Orthorhombic HfZrS3O from first principles

This crystal was derived from HfZrO4 (Cmmm; itself made from ZrO2 by substitution) by replacing 75% of the O by S in an ordered pattern, then rearranging the S and O atoms into a pattern of space group Imm2.

The geometry is from PBE (VASP, 520 eV cutoff) under symmetry constraints. Values from the machine-learned potential MACE-MPA-0 follow a separate relaxation.

Computing times, on virtual CPUs of a shared server
Method | k-points | One run
PBE (VASP) | 6×6×6 | 5.6 min on 2 CPUs
MACE-MPA-0 | n/a | under 1 s on 1 CPU
One run is the wall time to compute the 12-atom cell from scratch, at fixed geometry with those k-points, plus any analysis of its bands, orbitals and charges, which differs between methods.

The cell's proportions changed by 26% as it relaxed. A machine-learned potential finds that this structure, once disturbed, distorts and gains at least 61 meV per atom. The formation energy's elemental references include the S8 molecule.

The crystal is orthorhombic, Immm (No. 71), with a = 7.321 Å, b = 7.768 Å, c = 8.657 Å. Its sites are S 4g (0, 0.188, 0), 8m (0.244, 0, 0.301); O 4h (1/2, 0.181, 0); Zr 4e (0.287, 0, 0); Hf 2c (0, 0, 1/2), 2d (0, 1/2, 0). Zr has 2 O at 2.10 and 4 S at 2.56 to 2.62 Å.

Property | Method and value
Band gap (eV) | PBE gives 0.61
Formation energy (eV/atom) | PBE gives −1.800, MACE-MPA-0 gives −1.812
Volume per atom (Å³) | PBE gives 20.51, MACE-MPA-0 gives 20.34
Harmonic-mean hole mass (m_e) | PBE gives 0.38

In PBE the gap is nearly direct in this ordered cell; the valence edge is mainly S p; the conduction edge is mainly Hf d and Zr d.

At 0 K, MACE-MPA-0 finds it unstable, with imaginary vibration at the zone centre (down to 173i cm⁻¹). In PBE another ordering, of space group Pm, lies 109 meV/atom lower.